Relaxed structures: W3Mo2N5

A uniaxial stress strained W3Mo2N5 along [11-20]. Positive strain is tensile. The atoms and the rest of the lattice relaxed, so that the only stress is the imposed one.

W3Mo2N5 (P-6m2), -0.8% uniaxial strain along [11-20], relaxed in PBEsol (VASP):
{"group": "Amm2", "cell": {"a": 14.358, "b": 2.821, "c": 4.934}, "sites": [["Mo", "4c", 0.4014, 0, 0.9999], ["N", "2b", 0.5, 0, 0.3329], ["N", "4c", 0.101, 0, 0.3333], ["N", "4c", 0.2982, 0, 0.3332], ["W", "2a", 0, 0, 0.0001], ["W", "4c", 0.2014, 0, 0.0004]]}

W3Mo2N5 (P-6m2), +0.8% uniaxial strain along [11-20], relaxed in PBEsol (VASP):
{"group": "Amm2", "cell": {"a": 14.292, "b": 2.867, "c": 4.92}, "sites": [["Mo", "4c", 0.4015, 0, 0.0002], ["N", "2b", 0.5, 0, 0.6665], ["N", "4c", 0.1008, 0, 0.6667], ["N", "4c", 0.298, 0, 0.6663], ["W", "2a", 0, 0, 0.0004], ["W", "4c", 0.2014, 0, 0.0001]]}

W3Mo2N5 (P-6m2), +1.6% uniaxial strain along [11-20], relaxed in PBEsol (VASP):
{"group": "Amm2", "cell": {"a": 14.257, "b": 2.89, "c": 4.913}, "sites": [["Mo", "4c", 0.4015, 0, 0], ["N", "2b", 0.5, 0, 0.6658], ["N", "4c", 0.1007, 0, 0.6668], ["N", "4c", 0.2979, 0, 0.666], ["W", "2a", 0, 0, 0.0009], ["W", "4c", 0.2014, 0, 0.0006]]}

W3Mo2N5 (P-6m2), +1.6% uniaxial strain along [11-20], other dimensions held, relaxed in PBEsol (VASP):
{"group": "Amm2", "cell": {"a": 14.326, "b": 2.89, "c": 4.926}, "sites": [["Mo", "4c", 0.4015, 0, 0.9994], ["N", "2b", 0.5, 0, 0.6655], ["N", "4c", 0.1007, 0, 0.6671], ["N", "4c", 0.2977, 0, 0.6664], ["W", "2a", 0, 0, 0.0008], ["W", "4c", 0.2013, 0, 0.0007]]}
